Relaxed structures: PdPtTe2

A uniaxial stress strained PdPtTe2 along [1-100]. Positive strain is tensile. The atoms and the rest of the lattice relaxed, so that the only stress is the imposed one.

PdPtTe2 (P-3m1), -1.2% uniaxial strain along [1-100], relaxed in PBEsol (GPAW):
{"group": "C2/m", "cell": {"a": 7.145, "b": 4.207, "c": 5.616, "beta": 90.22}, "sites": [["Pd", "2a", 0, 0, 0], ["Pt", "2c", 0, 0, 0.5], ["Te", "4i", 0.1655, 0.5, 0.2569]]}

PdPtTe2 (P-3m1), +1.2% uniaxial strain along [1-100], relaxed in PBEsol (GPAW):
{"group": "C2/m", "cell": {"a": 7.318, "b": 4.142, "c": 5.591, "beta": 90.37}, "sites": [["Pd", "2a", 0, 0, 0], ["Pt", "2c", 0, 0, 0.5], ["Te", "4i", 0.1675, 0.5, 0.7431]]}

PdPtTe2 (P-3m1), +2.4% uniaxial strain along [1-100], relaxed in PBEsol (GPAW):
{"group": "C2/m", "cell": {"a": 7.405, "b": 4.11, "c": 5.581, "beta": 90.83}, "sites": [["Pd", "2a", 0, 0, 0], ["Pt", "2c", 0, 0, 0.5], ["Te", "4i", 0.1681, 0.5, 0.7434]]}

PdPtTe2 (P-3m1), +2.4% uniaxial strain along [1-100], other dimensions held, relaxed in PBEsol (GPAW):
{"group": "C2/m", "cell": {"a": 7.405, "b": 4.175, "c": 5.602, "beta": 90.0}, "sites": [["Pd", "2a", 0, 0, 0], ["Pt", "2c", 0, 0, 0.5], ["Te", "4i", 0.1671, 0.5, 0.742]]}
